Crystal record: Li2SnMoO6 (R3)

This crystal was modelled from Li2ZrMoO6 (R3; itself made from LiNbO3 by substitution) by replacing Zr by Sn.

We optimised the atoms and lattice with plane-wave PBEsol in ABINIT, keeping the symmetry. We then ran the hybrid HSE06 (VASP) and r2SCAN (GPAW) on the result. For comparison we relaxed it with the machine-learned potential CHGNet 0.3.0.

Computing times, on virtual CPUs of a shared server
Method | k-points | One run
PBEsol (ABINIT) | 6×6×6 | 2.8 min on 16 CPUs
r2SCAN (GPAW) | 6×6×6 | not given
HSE06 (VASP) | 3×3×3 | not given
CHGNet 0.3.0 | n/a | under 1 s on 1 CPU
One run is the wall time to compute the 10-atom cell from scratch, at fixed geometry with those k-points, plus any analysis of its bands, orbitals and charges, which differs between methods.

data_Li2SnMoO6
_symmetry_space_group_name_H-M 'R3'
_symmetry_Int_Tables_number 146
_cell_length_a 5.237
_cell_length_b 5.237
_cell_length_c 14.155
_cell_angle_alpha 90
_cell_angle_beta 90
_cell_angle_gamma 120
loop_
_atom_site_label
_atom_site_fract_x
_atom_site_fract_y
_atom_site_fract_z
Li1 0 0 0.6523
Li2 0 0 0.3687
O1 0.3771 0.0495 0.0867
O2 0.3325 0.2846 0.2423
Sn1 0 0 0.1398
Mo1 0 0 0.8524

Li has 6 O at 2.03 to 2.42 Å; Sn has 6 O at 2.01 to 2.18 Å; Mo has 6 O at 1.82 to 2.05 Å.

Property | Method and value
Band gap (eV) | PBEsol gives 2.21, HSE06 gives 3.54, r2SCAN gives 2.56
Formation energy (eV/atom) | PBEsol gives −1.920
Volume per atom (Å³) | PBEsol gives 11.21, CHGNet 0.3.0 gives 11.81

In PBEsol the gap is nearly direct; the valence edge is mainly O p; the conduction edge is mainly Mo d and O p.

At 0 K, CHGNet 0.3.0 finds almost no stiffness against one strain.